V5Fe2Ru (Cmmm)

This crystal was modelled from V5Ru3 (Cmmm) by replacing 66.7% of the Ru by Fe in an ordered pattern.

We optimised the atoms and lattice with plane-wave r2SCAN, keeping the symmetry. For comparison we relaxed it with PBEsol and the machine-learned potential PET-OMat-S.

Computing times, on virtual CPUs of a shared Intel Xeon server
Method | k-points | One run
r2SCAN | 7×7×8 | 1.7 min on 8 CPUs
PBEsol | 7×7×8 | 3.2 min on 8 CPUs
PET-OMat-S | n/a | under 1 s on 1 CPU
One run is the wall time to compute the 8-atom cell from scratch, at fixed geometry with those k-points, plus any analysis of its bands, orbitals and charges, which differs between methods.

r2SCAN tends to overstate a metal's moments. The density of states is a broadened average over interpolated bands, and can be 20% or more from the value at the Fermi level itself. The spins were started parallel, and another order may lie lower.

data_V5Fe2Ru
_symmetry_space_group_name_H-M 'Cmmm'
_symmetry_Int_Tables_number 65
_cell_length_a 5.96
_cell_length_b 8.295
_cell_length_c 4.156
_cell_angle_alpha 90
_cell_angle_beta 90
_cell_angle_gamma 90
loop_
_atom_site_label
_atom_site_fract_x
_atom_site_fract_y
_atom_site_fract_z
V1 0 0 0
V2 0.25 0.25 0
V3 0.2468 0 0.5
Ru1 0 0.5 0
Fe1 0 0.2473 0.5

At 0 K, r2SCAN finds no imaginary vibration at the zone centre. Its r2SCAN energy of mixing from V5Ru3 and V5Fe3 in the Cmmm structure is +3 meV/atom.

Property | Method and value
Formation energy (eV/atom) | PBEsol gives −0.223, PET-OMat-S gives −0.198
Spin moment per atom (μB) | PBEsol gives 0.07
Volume per atom (Å³) | PBEsol gives 12.12, PET-OMat-S gives 12.63
Bulk modulus (GPa) | PET-OMat-S gives 202
Density of states within 0.4 eV of E_F (states/eV per atom) | PBEsol gives 1.06

The hybrid HSE12 in a DFT program has no result, as its electronic state failed the program's own checks.